Crystal record: ScIrCo (Pnma)

The starting structure is that of LuRhZn (Pnma), with Zn replaced by Co, Rh replaced by Ir, and Lu replaced by Sc.

Method
VASP relaxed the atoms and the lattice in PBE, with PBE PAW potentials (Sc_sv, Co, Ir), a 520 eV cutoff, Gaussian smearing of 0.1 eV and 4×7×4 k-points along the computed cell's own vectors. The spins are collinear and spin–orbit coupling is left out, so no moment has an orbital part. An atom's moment is the part within a sphere round it, so the atoms' moments needn't add up to the cell's. In a test, such moments on V to Ni lay typically 0.2 to 0.4 μB from measured ordered moments. In a test, a search of spin orders like the one below ended with antiparallel spins for three in four known antiferromagnets, and with parallel ones for seven in eight ferromagnets.

Computing times, on virtual CPUs of a shared server
Method | k-points | Work | Runs | Total CPU time
PBE (VASP) | 4×7×4 | 1 cell of 12 atoms, relaxed | 9 | 4.7 h
A total includes any relaxation, mostly from another method's geometry, and further runs for band edges, spin states, other properties or references, whose cells and meshes can differ.

The PBE formation energy is against the pure elements, each relaxed by the same method, and has no fitted corrections. In a test on known compounds, such values lay typically 0.05 eV per atom from measured enthalpies, and over 0.18 in one case of ten. It doesn't show whether the crystal is stable against other compounds.

Structure
The crystal is orthorhombic, Pnma (No. 62), with a = 6.646 Å, b = 3.979 Å, c = 7.277 Å. These and the sites are of the conventional cell, and the computed one has 12 atoms.

Element | Site | Position | Spin moment in PBE (μB)
Sc | 4c | 0.0253, 1/4, 0.3210 | −0.08
Co | 4c | 0.1359, 1/4, 0.9404 | 1.41
Ir | 4c | 0.2368, 3/4, 0.1272 | 0.29

Results
Net spin moment of the 12-atom cell: PBE gives 6.28 μB
Formation energy: PBE gives −0.424 eV/atom
Volume: PBE gives 16.04 Å³ per atom

In PBE the state given has parallel spins, and no gap or one of under 0.1 eV. Its spins started with sizes of 2.5 μB on Co. The crystal was first relaxed from a start with parallel spins, and two other patterns of signs were then tried at that geometry. The first state is the one given. The nearest other had antiparallel spins that cancel, and lay 54 meV per atom of Co above it. An order that wasn't tried may lie lower. The relaxation kept the symmetry of the atoms and their starting spins. Any distortions of under 0.02 Å were then averaged out.